Computed properties of MnIr2Ga4 (R-3m)

This crystal was built from MnIr2Al4 (R-3m) by replacing Al by Ga.

Method
We optimised the atoms and lattice with plane-wave PBEsol, keeping the symmetry. For comparison we relaxed it with the hybrid HSE12s, the machine-learned potential MACE-MPA-0 and r2SCAN.

Computing times, on virtual CPUs of a shared AMD EPYC server
Method | k-points | One run
PBEsol | 10×10×10 | 73 s on 1 CPU
r2SCAN | 10×10×10 | 70 s on 1 CPU
HSE12s | 8×8×8 | 57 s on 16 CPUs
MACE-MPA-0 | n/a | under 1 s on 1 CPU
PBEsol+DMFT (w2dynamics) | 10×10×10 | not given
One run is the wall time to compute the 7-atom cell from scratch, at fixed geometry with those k-points, plus any analysis of its bands, orbitals and charges, which differs between methods. DMFT's k-points and times are for primitive cells, which can have fewer atoms, and one run covers its bands and all the iterations of its loop.

The formation energy's elemental references include antiferromagnetic fcc Mn. HSE12s tends to make a metal's bands too wide and its moments too large, so a GGA is often nearer to measurement. HSE12s is a refit of the screened hybrid HSE06, with more exact exchange of half the range. The density of states is a broadened average over interpolated bands, and can be 20% or more from the value at the Fermi level itself. Bulk MnIr2Ga4 was computed with parallel spins. At its relaxed geometry under PBEsol, the lower of two antiparallel starts ends within 15 meV per magnetic atom, so the true order is left open.

Properties
Property | PBEsol | HSE12s | MACE-MPA-0 | r2SCAN
Formation energy (eV/atom) | −0.391 | n/a | −0.406 | −0.499
Spin moment per atom (μB) | 0.45 | 0.53 | n/a | 0.49
Volume per atom (Å³) | 14.85 | 15.37 | 15.39 | 15.14
Bulk modulus (GPa) | 169 | n/a | 143 | 164
Density of states at E_F (states/eV per atom) | 0.32 | 0.25 | n/a | 0.26
Shear modulus (GPa) | 54 | n/a | 32 | 57
Debye temperature from elasticity (K) | 297 | n/a | 231 | 304
Highest phonon at Γ (cm⁻¹) | 248 | n/a | 228 | 247

It has no band gap in PBEsol. It has none in HSE12s either. Dynamical mean-field theory (PBEsol+DMFT in w2dynamics; U = 6 eV and J = 0.76 eV on Mn d) describes the paramagnet at 600 K. Such results depend on U and J. The paramagnet is a bad metal, in which d electrons of Mn scatter too strongly to form quasiparticles, so it has no mass enhancement. It has unscreened d moments of up to 3.1 μB.

Stability
At 0 K, PBEsol finds no imaginary vibration at the zone centre.

Structure
Trigonal, R-3m (No. 166, hexagonal axes), with a = 4.221 Å, c = 20.206 Å
Ga 6c (0, 0, 0.1317), 6c (0, 0, 0.3865)
Mn 3a (0, 0, 0)
Ir 6c (0, 0, 0.2570)